Relaxed structures: GaVO4

In GaVO4, every V atom was replaced by P or Nb. Each began in the structure of GaVO4, and the atoms and the lattice relaxed within its symmetry.

GaVO4 (Cmcm), relaxed in vdW-DF-C09 (SIESTA):
{"group": "Cmcm", "cell": {"a": 5.603, "b": 8.161, "c": 6.044}, "sites": [["Ga", "4a", 0, 0, 0], ["O", "8f", 0, 0.2429, 0.5252], ["O", "8g", 0.2357, 0.0156, 0.25], ["V", "4c", 0, 0.3605, 0.75]]}

GaPO4 (Cmcm), relaxed in r2SCAN+D3(BJ) (our DFT code):
{"group": "Cmcm", "cell": {"a": 5.183, "b": 7.639, "c": 6.17}, "sites": [["Ga", "4a", 0, 0, 0], ["O", "8f", 0, 0.2424, 0.5439], ["O", "8g", 0.2452, 0.4691, 0.75], ["P", "4c", 0, 0.3489, 0.75]]}

GaPO4 (Cmcm), relaxed in vdW-DF-C09 (SIESTA):
{"group": "Cmcm", "cell": {"a": 5.233, "b": 7.615, "c": 6.21}, "sites": [["Ga", "4a", 0, 0, 0], ["O", "8f", 0, 0.2485, 0.5377], ["O", "8g", 0.2458, 0.4766, 0.75], ["P", "4c", 0, 0.3517, 0.75]]}

GaNbO4 (Cmcm), relaxed in vdW-DF-C09 (SIESTA):
{"group": "Cmcm", "cell": {"a": 5.78, "b": 8.553, "c": 6.059}, "sites": [["Ga", "4a", 0, 0, 0], ["Nb", "4c", 0, 0.354, 0.75], ["O", "8f", 0, 0.2298, 0.5088], ["O", "8g", 0.2331, 0.0109, 0.25]]}

GaPO4 (Cmcm), held on the lattice of GaVO4, relaxed in r2SCAN (our DFT code):
{"group": "Cmcm", "cell": {"a": 5.577, "b": 8.193, "c": 6.017}, "sites": [["Ga", "4a", 0, 0, 0], ["O", "8f", 0, 0.2285, 0.5445], ["O", "8g", 0.2318, 0.4529, 0.75], ["P", "4c", 0, 0.3386, 0.75]]}

GaPO4 (Cmcm), held on the lattice of GaVO4, relaxed in PBEsol (our DFT code):
{"group": "Cmcm", "cell": {"a": 5.576, "b": 8.207, "c": 6.029}, "sites": [["Ga", "4a", 0, 0, 0], ["O", "8f", 0, 0.229, 0.5429], ["O", "8g", 0.2325, 0.4535, 0.75], ["P", "4c", 0, 0.3383, 0.75]]}

GaPO4 (Cmcm), held on the lattice of GaVO4, relaxed in r2SCAN+D3(BJ) (our DFT code):
{"group": "Cmcm", "cell": {"a": 5.569, "b": 8.149, "c": 5.989}, "sites": [["Ga", "4a", 0, 0, 0], ["O", "8f", 0, 0.2298, 0.5433], ["O", "8g", 0.2322, 0.4546, 0.75], ["P", "4c", 0, 0.3399, 0.75]]}

GaPO4 (Cmcm), held on the lattice of GaVO4, relaxed in vdW-DF-C09 (SIESTA):
{"group": "Cmcm", "cell": {"a": 5.603, "b": 8.161, "c": 6.044}, "sites": [["Ga", "4a", 0, 0, 0], ["O", "8f", 0, 0.2356, 0.5373], ["O", "8g", 0.2344, 0.4617, 0.75], ["P", "4c", 0, 0.3425, 0.75]]}
